Computed properties of Nb4WSi5 (R-3m)

This crystal was built from Hf4WSi5 (R-3m; itself made from Zr4WC5 by substitution) by replacing Hf by Nb.

Method
r2SCAN: meta-GGA DFT (our DFT code), gave the structure
PBEsol: plane-wave DFT (VASP), relaxed for itself
PET-MAD-S 1.6: machine-learned potential, relaxed for itself
PBE: plane-wave DFT (our DFT code), relaxed for itself

Computing times, on virtual CPUs of a shared Intel Xeon (Granite Rapids) server
Method | k-points | One run
r2SCAN (our DFT code) | 10×10×10 | 2.6 min on 2 CPUs
r2SCAN (VASP) | 10×10×10 | not given
PBEsol (VASP) | 10×10×10 | not given
PBE (our DFT code) | 10×10×10 | 47 s on 1 CPU
r2SCAN+SOC (our DFT code) | 10×10×10 | 12 min on 2 CPUs
PET-MAD-S 1.6 | n/a | under 1 s on 1 CPU
One run is the wall time to compute the 10-atom cell from scratch, at fixed geometry with those k-points, plus any analysis of its bands, orbitals and charges, which differs between methods.

A machine-learned potential finds that this structure, once disturbed, distorts and gains at least 236 meV per atom. The density of states is a broadened average over interpolated bands, and can be 20% or more from the value at the Fermi level itself.

Structure
data_Nb4WSi5
_symmetry_space_group_name_H-M 'R-3m'
_symmetry_Int_Tables_number 166
_cell_length_a 3.621
_cell_length_b 3.621
_cell_length_c 44.039
_cell_angle_alpha 90
_cell_angle_beta 90
_cell_angle_gamma 120
loop_
_atom_site_label
_atom_site_fract_x
_atom_site_fract_y
_atom_site_fract_z
Si1 0 0 0.4011
Si2 0 0 0
Si3 0 0 0.1975
Nb1 0 0 0.1013
Nb2 0 0 0.2993
W1 0 0 0.5

Stability
At 0 K, PET-MAD-S 1.6 finds it unstable, with imaginary vibration in a supercell of 40 atoms (down to 137i cm⁻¹).

Properties
Formation energy (eV/atom): r2SCAN gives −0.067, PBEsol gives −0.109, PET-MAD-S 1.6 gives −0.096, PBE gives −0.074
Volume per atom (Å³): r2SCAN gives 16.67, PBEsol gives 16.33, PET-MAD-S 1.6 gives 16.59, PBE gives 16.81
Bulk modulus (GPa): PET-MAD-S 1.6 gives 149
Density of states at E_F (states/eV per atom): r2SCAN gives 0.59, PBEsol gives 0.63, PBE gives 0.65

It has no band gap in r2SCAN, and the states at the Fermi level are mainly Nb d.